Relaxed structures: ScInPbBr6

In ScInPbBr6, every Br atom was replaced by Cl or I. Each began in the structure of ScInPbBr6, and the atoms and the lattice relaxed within its symmetry.

ScInPbBr6 (P312), relaxed in r2SCAN (VASP):
{"group": "P312", "cell": {"a": 7.424, "c": 6.866}, "sites": [["Br", "6l", 0.0491, 0.3695, 0.229], ["In", "1f", "2/3", "1/3", 0.5], ["Pb", "1a", 0, 0, 0], ["Sc", "1c", "1/3", "2/3", 0]]}

ScInPbBr6 (P312), relaxed in WC (SIESTA):
{"group": "P312", "cell": {"a": 7.362, "c": 6.452}, "sites": [["Br", "6l", 0.0556, 0.3706, 0.2445], ["In", "1f", "2/3", "1/3", 0.5], ["Pb", "1a", 0, 0, 0], ["Sc", "1c", "1/3", "2/3", 0]]}

ScInPbCl6 (P312), relaxed in r2SCAN (VASP):
{"group": "P312", "cell": {"a": 7.111, "c": 6.523}, "sites": [["Cl", "6l", 0.0538, 0.3736, 0.2242], ["In", "1f", "2/3", "1/3", 0.5], ["Pb", "1a", 0, 0, 0], ["Sc", "1c", "1/3", "2/3", 0]]}

ScInPbCl6 (P312), relaxed in WC (SIESTA):
{"group": "P312", "cell": {"a": 7.061, "c": 6.151}, "sites": [["Cl", "6l", 0.0595, 0.3748, 0.2386], ["In", "1f", "2/3", "1/3", 0.5], ["Pb", "1a", 0, 0, 0], ["Sc", "1c", "1/3", "2/3", 0]]}

ScInPbI6 (P312), relaxed in r2SCAN (VASP):
{"group": "P312", "cell": {"a": 7.903, "c": 7.374}, "sites": [["I", "6l", 0.0421, 0.3634, 0.2333], ["In", "1f", "2/3", "1/3", 0.5], ["Pb", "1a", 0, 0, 0], ["Sc", "1c", "1/3", "2/3", 0]]}

ScInPbI6 (P312), relaxed in WC (SIESTA):
{"group": "P312", "cell": {"a": 7.82, "c": 6.897}, "sites": [["I", "6l", 0.0484, 0.3647, 0.2489], ["In", "1f", "2/3", "1/3", 0.5], ["Pb", "1a", 0, 0, 0], ["Sc", "1c", "1/3", "2/3", 0]]}

ScInPbCl6 (P312), held on the lattice of ScInPbBr6, relaxed in PBEsol (VASP):
{"group": "P312", "cell": {"a": 7.333, "c": 6.727}, "sites": [["Cl", "6l", 0.0589, 0.3748, 0.2105], ["In", "1f", "2/3", "1/3", 0.5], ["Pb", "1a", 0, 0, 0], ["Sc", "1c", "1/3", "2/3", 0]]}

ScInPbCl6 (P312), held on the lattice of ScInPbBr6, relaxed in r2SCAN (VASP):
{"group": "P312", "cell": {"a": 7.423, "c": 6.866}, "sites": [["Cl", "6l", 0.0606, 0.3754, 0.2079], ["In", "1f", "2/3", "1/3", 0.5], ["Pb", "1a", 0, 0, 0], ["Sc", "1c", "1/3", "2/3", 0]]}

ScInPbCl6 (P312), held on the lattice of ScInPbBr6, relaxed in WC (SIESTA):
{"group": "P312", "cell": {"a": 7.362, "c": 6.453}, "sites": [["Cl", "6l", 0.0628, 0.3761, 0.2208], ["In", "1f", "2/3", "1/3", 0.5], ["Pb", "1a", 0, 0, 0], ["Sc", "1c", "1/3", "2/3", 0]]}
